Relaxed structures: Cu3SbSe4

In Cu3SbSe4, one Cu atom in 12 (site 2 of 2) was replaced by Mn, Pt or Hg. All runs used one cell of 32 atoms, in which the atoms and the lattice relaxed.

Mn substituting for Cu (site 2 of 2) in Cu3SbSe4 (I-42m), 1 in 12, spin-polarized, relaxed in r2SCAN:
{"group": "I-4", "cell": {"a": 8.059, "c": 22.689}, "sites": [["Cu", "2b", 0, 0, 0.5], ["Cu", "2c", 0, 0.5, 0.25], ["Cu", "2d", 0, 0.5, 0.75], ["Cu", "4e", 0, 0, 0.2497], ["Cu", "4f", 0, 0.5, 0.0031], ["Cu", "8g", 0.2462, 0.2494, 0.3729], ["Mn", "2a", 0, 0, 0], ["Sb", "8g", 0.2449, 0.7492, 0.3736], ["Se", "8g", 0.0152, 0.7504, 0.6927], ["Se", "8g", 0.0178, 0.2606, 0.9389], ["Se", "8g", 0.018, 0.7497, 0.1927], ["Se", "8g", 0.019, 0.2481, 0.4416]]}

Mn substituting for Cu (site 2 of 2) in Cu3SbSe4 (I-42m), 1 in 12, spin-polarized, relaxed in PBEsol:
{"group": "I-4", "cell": {"a": 7.982, "c": 22.476}, "sites": [["Cu", "2b", 0, 0, 0.5], ["Cu", "2c", 0, 0.5, 0.25], ["Cu", "2d", 0, 0.5, 0.75], ["Cu", "4e", 0, 0, 0.2492], ["Cu", "4f", 0, 0.5, 0.0039], ["Cu", "8g", 0.2484, 0.2502, 0.3729], ["Mn", "2a", 0, 0, 0], ["Sb", "8g", 0.2488, 0.2503, 0.625], ["Se", "8g", 0.0187, 0.7492, 0.193], ["Se", "8g", 0.0192, 0.7509, 0.6934], ["Se", "8g", 0.0216, 0.2472, 0.4414], ["Se", "8g", 0.028, 0.2559, 0.9432]]}

Pt substituting for Cu (site 2 of 2) in Cu3SbSe4 (I-42m), 1 in 12, relaxed in r2SCAN:
{"group": "I-4", "cell": {"a": 8.015, "c": 22.752}, "sites": [["Cu", "2b", 0, 0, 0.5], ["Cu", "2c", 0, 0.5, 0.25], ["Cu", "2d", 0, 0.5, 0.75], ["Cu", "4e", 0, 0, 0.2473], ["Cu", "4f", 0, 0.5, 0.5005], ["Cu", "8g", 0.2436, 0.2489, 0.3737], ["Pt", "2a", 0, 0, 0], ["Sb", "8g", 0.244, 0.2513, 0.6255], ["Se", "8g", 0.0126, 0.7482, 0.1908], ["Se", "8g", 0.0146, 0.2497, 0.4418], ["Se", "8g", 0.0196, 0.7528, 0.694], ["Se", "8g", 0.0262, 0.2533, 0.9411]]}

Pt substituting for Cu (site 2 of 2) in Cu3SbSe4 (I-42m), 1 in 12, relaxed in PBEsol:
{"group": "I-4", "cell": {"a": 7.975, "c": 22.464}, "sites": [["Cu", "2b", 0, 0, 0.5], ["Cu", "2c", 0, 0.5, 0.25], ["Cu", "2d", 0, 0.5, 0.75], ["Cu", "4e", 0, 0, 0.2479], ["Cu", "4f", 0, 0.5, 0.0005], ["Cu", "8g", 0.243, 0.2489, 0.3731], ["Pt", "2a", 0, 0, 0], ["Sb", "8g", 0.2457, 0.2526, 0.6246], ["Se", "8g", 0.0157, 0.7487, 0.1918], ["Se", "8g", 0.0189, 0.2492, 0.4425], ["Se", "8g", 0.0201, 0.7522, 0.6942], ["Se", "8g", 0.0318, 0.2549, 0.9422]]}

Hg substituting for Cu (site 2 of 2) in Cu3SbSe4 (I-42m), 1 in 12, relaxed in r2SCAN:
{"group": "I-4", "cell": {"a": 8.089, "c": 22.758}, "sites": [["Cu", "2b", 0, 0, 0.5], ["Cu", "2c", 0, 0.5, 0.25], ["Cu", "2d", 0, 0.5, 0.75], ["Cu", "4e", 0, 0, 0.2485], ["Cu", "4f", 0, 0.5, 0.003], ["Cu", "8g", 0.2412, 0.2473, 0.3717], ["Hg", "2a", 0, 0, 0], ["Sb", "8g", 0.2432, 0.7496, 0.3731], ["Se", "8g", 0.0133, 0.7519, 0.6939], ["Se", "8g", 0.0179, 0.749, 0.1925], ["Se", "8g", 0.0194, 0.2718, 0.9348], ["Se", "8g", 0.0196, 0.2482, 0.442]]}

Hg substituting for Cu (site 2 of 2) in Cu3SbSe4 (I-42m), 1 in 12, relaxed in PBEsol:
{"group": "I-4", "cell": {"a": 8.026, "c": 22.574}, "sites": [["Cu", "2b", 0, 0, 0.5], ["Cu", "2c", 0, 0.5, 0.25], ["Cu", "2d", 0, 0.5, 0.75], ["Cu", "4e", 0, 0, 0.2483], ["Cu", "4f", 0, 0.5, 0.0031], ["Cu", "8g", 0.2412, 0.2469, 0.3717], ["Hg", "2a", 0, 0, 0], ["Sb", "8g", 0.2432, 0.7497, 0.3731], ["Se", "8g", 0.0166, 0.7521, 0.6947], ["Se", "8g", 0.0214, 0.7488, 0.1932], ["Se", "8g", 0.0225, 0.2725, 0.9353], ["Se", "8g", 0.0227, 0.2481, 0.4427]]}
